Relaxed structures: BaZnGe

Films of BaZnGe with (11-20) faces were cut to different thicknesses. Each has the bulk's composition, and bare surfaces. The in-plane lattice was held at the bulk's, and all atoms relaxed.

BaZnGe (P63/mmc), relaxed in r2SCAN (VASP):
{"group": "P6_3/mmc", "cell": {"a": 4.424, "c": 9.773}, "sites": [["Ba", "2a", 0, 0, 0], ["Ge", "2d", "1/3", "2/3", 0.75], ["Zn", "2c", "1/3", "2/3", 0.25]]}

BaZnGe (P63/mmc), relaxed in PBEsol (GPAW):
{"group": "P6_3/mmc", "cell": {"a": 4.38, "c": 9.677}, "sites": [["Ba", "2a", 0, 0, 0], ["Ge", "2d", "1/3", "2/3", 0.75], ["Zn", "2c", "1/3", "2/3", 0.25]]}

The (11-20) surface of BaZnGe (P63/mmc), 4.4 Å film, relaxed in r2SCAN (VASP):
12
Lattice="9.7733 0 0 0 7.6632 0 0 0 15.188" pbc="T T F"
Ba 0 3.832 6.35
Ba 4.887 3.832 6.35
Ge 2.443 1.389 6.584
Ge 7.33 6.274 6.584
Zn 7.33 0.966 6.777
Zn 2.443 6.697 6.777
Zn 2.443 2.865 8.411
Zn 7.33 4.798 8.411
Ge 7.33 2.443 8.604
Ge 2.443 5.221 8.604
Ba 0 0 8.838
Ba 4.887 0 8.838

The (11-20) surface of BaZnGe (P63/mmc), 4.4 Å film, relaxed in PBEsol (GPAW):
12
Lattice="9.6775 0 0 0 7.586 0 0 0 15.188" pbc="T T F"
Ba 0 3.793 6.381
Ba 4.839 3.793 6.381
Ge 2.419 1.359 6.563
Ge 7.258 6.227 6.563
Zn 7.258 1 6.755
Zn 2.419 6.586 6.755
Zn 2.419 2.793 8.433
Zn 7.258 4.793 8.433
Ge 7.258 2.434 8.625
Ge 2.419 5.152 8.625
Ba 0 0 8.807
Ba 4.839 0 8.807

The (11-20) surface of BaZnGe (P63/mmc), 6.6 Å film, relaxed in r2SCAN (VASP):
18
Lattice="9.7733 0 0 0 7.6632 0 0 0 17.376" pbc="T T F"
Ge 2.443 1.505 6.377
Ba 0 3.832 6.356
Ba 4.887 3.832 6.356
Ge 7.33 6.158 6.377
Zn 7.33 0.871 6.764
Zn 2.443 6.792 6.764
Ba 0 0 8.688
Ba 4.887 0 8.688
Zn 2.443 2.442 8.688
Ge 7.33 2.648 8.688
Ge 2.443 5.015 8.688
Zn 7.33 5.222 8.688
Zn 7.33 0.871 10.612
Zn 2.443 6.792 10.612
Ge 2.443 1.505 10.999
Ba 0 3.832 11.02
Ba 4.887 3.832 11.02
Ge 7.33 6.158 10.999

The (11-20) surface of BaZnGe (P63/mmc), 6.6 Å film, relaxed in PBEsol (GPAW):
18
Lattice="9.6775 0 0 0 7.586 0 0 0 17.376" pbc="T T F"
Ge 2.419 1.486 6.379
Ba 0 3.793 6.383
Ba 4.839 3.793 6.383
Ge 7.258 6.1 6.379
Zn 7.258 0.903 6.757
Zn 2.419 6.683 6.757
Ba 0 0 8.688
Ba 4.839 0 8.688
Zn 2.419 2.408 8.688
Ge 7.258 2.642 8.688
Ge 2.419 4.944 8.688
Zn 7.258 5.178 8.688
Zn 7.258 0.903 10.619
Zn 2.419 6.683 10.619
Ge 2.419 1.486 10.997
Ba 0 3.793 10.993
Ba 4.839 3.793 10.993
Ge 7.258 6.1 10.997

The (11-20) surface of BaZnGe (P63/mmc), 8.8 Å film, relaxed in r2SCAN (VASP):
24
Lattice="9.7733 0 0 0 7.6632 0 0 0 19.564" pbc="T T F"
Ba 0 3.832 6.313
Ba 4.887 3.832 6.313
Ge 2.443 1.484 6.489
Ge 7.33 6.179 6.489
Zn 7.33 0.88 6.823
Zn 2.443 6.783 6.823
Ge 7.33 2.599 8.575
Ge 2.443 5.065 8.575
Zn 2.443 2.528 8.696
Zn 7.33 5.135 8.696
Ba 0 0 8.785
Ba 4.887 0 8.785
Ba 0 3.832 10.779
Ba 4.887 3.832 10.779
Zn 7.33 1.303 10.868
Zn 2.443 6.36 10.868
Ge 2.443 1.233 10.989
Ge 7.33 6.43 10.989
Zn 2.443 2.951 12.741
Zn 7.33 4.712 12.741
Ge 7.33 2.348 13.075
Ge 2.443 5.316 13.075
Ba 0 0 13.251
Ba 4.887 0 13.251

The (11-20) surface of BaZnGe (P63/mmc), 8.8 Å film, relaxed in PBEsol (GPAW):
24
Lattice="9.6775 0 0 0 7.586 0 0 0 19.564" pbc="T T F"
Ba 0 3.793 6.356
Ba 4.839 3.793 6.356
Ge 2.419 1.481 6.497
Ge 7.258 6.105 6.497
Zn 7.258 0.886 6.823
Zn 2.419 6.7 6.823
Ge 7.258 2.587 8.584
Ge 2.419 4.999 8.584
Zn 2.419 2.489 8.72
Zn 7.258 5.097 8.72
Ba 0 0 8.796
Ba 4.839 0 8.796
Zn 7.258 1.304 10.844
Ba 0 3.793 10.768
Ba 4.839 3.793 10.768
Zn 2.419 6.282 10.844
Ge 2.419 1.206 10.98
Ge 7.258 6.38 10.98
Zn 2.419 2.907 12.741
Zn 7.258 4.679 12.741
Ge 7.258 2.312 13.067
Ge 2.419 5.274 13.067
Ba 0 0 13.208
Ba 4.839 0 13.208
